Hexagonal Au2CuSn3 from first principles

The starting structure is that of AuSn (P6_3/mmc), with 1/3 of the Au replaced by Cu in one ordered arrangement.

VASP relaxed the cell in PBEsol, with PBE PAW potentials (Cu, Sn_d, Au), a 500 eV cutoff, Gaussian smearing of 0.1 eV. A copy was also relaxed with the machine-learned potential PET-MAD-S 1.6.

Computing times, on virtual CPUs of a shared server
Method | k-points | One run
PBEsol (VASP) | 5×5×6 | 3.1 min on 2 CPUs
r2SCAN (VASP) | 5×5×6 | 3.3 min on 12 CPUs
PET-MAD-S 1.6 | n/a | under 1 s on 1 CPU
One run is the wall time to compute the 12-atom cell from scratch, at fixed geometry with those k-points, plus any analysis of its bands, orbitals and charges, which differs between methods.

The density of states is a broadened average over interpolated bands, and can be 20% or more from the value at the Fermi level itself.

The crystal is hexagonal (P63/mcm). Its primitive cell in POSCAR format:
Au2CuSn3
1.0
3.6829 -6.3789 0
3.6829 6.3789 0
0 0 5.3927
Cu Sn Au
2 6 4
Direct
0 0 0.5
0 0 0
0.6856 0 0.75
0.3144 0 0.25
0.3144 0.3144 0.75
0 0.3144 0.25
0 0.6856 0.75
0.6856 0.6856 0.25
0.3333 0.6667 0.5
0.3333 0.6667 0
0.6667 0.3333 0.5
0.6667 0.3333 0

Formation energy (eV/atom): PBEsol gives −0.151, PET-MAD-S 1.6 gives −0.056
Volume per atom (Å³): PBEsol gives 21.11, PET-MAD-S 1.6 gives 21.57
Bulk modulus (GPa): PET-MAD-S 1.6 gives 82
Density of states within 0.4 eV of E_F (states/eV per atom): PBEsol gives 0.36
Shear modulus (GPa): PET-MAD-S 1.6 gives 15
Highest phonon at Γ (cm⁻¹): PBEsol gives 196, PET-MAD-S 1.6 gives 192

It has no band gap in PBEsol.

At 0 K, PBEsol finds no imaginary vibration at the zone centre.